Tm2Fe2CoGa9 (Cmcm)

The starting structure is that of Dy2Co3Ga9 (Cmcm), with Dy replaced by Tm, and the Co on one of its sites replaced by Fe.

VASP relaxed the atoms and the lattice in PBE, with PBE PAW potentials (Fe_pv, Co, Ga_d, Tm_3), a 520 eV cutoff, Gaussian smearing of 0.1 eV and 4×4×3 k-points along the computed cell's own vectors. The spins are collinear and spin–orbit coupling is left out, so no moment has an orbital part. An atom's moment is the part within a sphere round it, so the atoms' moments needn't add up to the cell's. In a test, such moments on V to Ni lay typically 0.2 to 0.4 μB from measured ordered moments. In a test, a search of spin orders like the one below ended with antiparallel spins for three in four known antiferromagnets, and with parallel ones for seven in eight ferromagnets.

Computing times, on virtual CPUs of a shared server
Method | k-points | Work | Runs | Total CPU time
PBE (VASP) | 4×4×3 | 1 cell of 28 atoms, relaxed | 6 | 12 h
A total includes any relaxation, mostly from another method's geometry, and further runs for band edges, spin states, other properties or references, whose cells and meshes can differ.

The 4f electrons of Tm are frozen in the core, as in Tm³⁺, so no computed moment includes theirs. By Hund's rules the free ion has 7 μB, from spin and orbit together, and a crystal's field can lower that. The PBE formation energy is against the pure elements, each relaxed by the same method, and has no fitted corrections. In a test on known compounds, such values lay typically 0.05 eV per atom from measured enthalpies, and over 0.18 in one case of ten. It doesn't show whether the crystal is stable against other compounds.

The crystal is orthorhombic (Cmcm). Its 28-atom cell in JSON:
{"lattice_angstrom": [[6.3694, -3.6639, 0.0], [6.3694, 3.6639, 0.0], [0.0, 0.0, 9.4804]], "species": ["Fe", "Fe", "Fe", "Fe", "Co", "Co", "Ga", "Ga", "Ga", "Ga", "Ga", "Ga", "Ga", "Ga", "Ga", "Ga", "Ga", "Ga", "Ga", "Ga", "Ga", "Ga", "Ga", "Ga", "Tm", "Tm", "Tm", "Tm"], "fractional": [[0.3267, 0.3267, 0.0], [0.3267, 0.3267, 0.5], [0.6733, 0.6733, 0.0], [0.6733, 0.6733, 0.5], [0.0, 0.0, 0.0], [0.0, 0.0, 0.5], [0.9981, 0.3329, 0.9289], [0.3329, 0.9981, 0.0711], [0.9981, 0.3329, 0.5711], [0.3329, 0.9981, 0.4289], [0.0019, 0.6671, 0.0711], [0.6671, 0.0019, 0.9289], [0.0019, 0.6671, 0.4289], [0.6671, 0.0019, 0.5711], [0.3359, 0.6641, 0.9407], [0.6641, 0.3359, 0.0593], [0.3359, 0.6641, 0.5593], [0.6641, 0.3359, 0.4407], [0.8829, 0.1171, 0.75], [0.1171, 0.8829, 0.25], [0.3348, 0.4494, 0.25], [0.4494, 0.3348, 0.75], [0.6652, 0.5506, 0.75], [0.5506, 0.6652, 0.25], [0.9974, 0.3349, 0.25], [0.3349, 0.9974, 0.75], [0.0026, 0.6651, 0.75], [0.6651, 0.0026, 0.25]]}

Spin moments in μB, without the 4f electrons of Tm, in the same order of atoms:
PBE: 0.88 −0.88 −0.88 0.88 0.00 0.00 0.00 0.00 0.00 0.00 0.00 0.00 0.00 0.00 0.00 0.00 0.00 0.00 0.00 0.00 0.00 0.00 0.00 0.00 0.00 0.00 0.00 0.00

Property | Method and value
Net spin moment of the 28-atom cell, without the 4f electrons of Tm | PBE gives 0.00 μB
Formation energy | PBE gives −0.392 eV/atom
Volume | PBE gives 15.80 Å³ per atom

In PBE the state given has antiparallel spins that cancel, and no gap or one of under 0.1 eV. Its spins started with sizes of 3 μB on Fe. The crystal was first relaxed from a start with parallel spins, and two other patterns of signs were then tried at that geometry. The lower lay 1 meV per atom of Fe below the first state, so it was relaxed in its turn and is the one given. The first had parallel spins, with a net moment of 3.04 μB for this cell. So small a difference leaves the true order open. The relaxation kept the symmetry of the atoms and their starting spins. Any distortions of under 0.02 Å were then averaged out.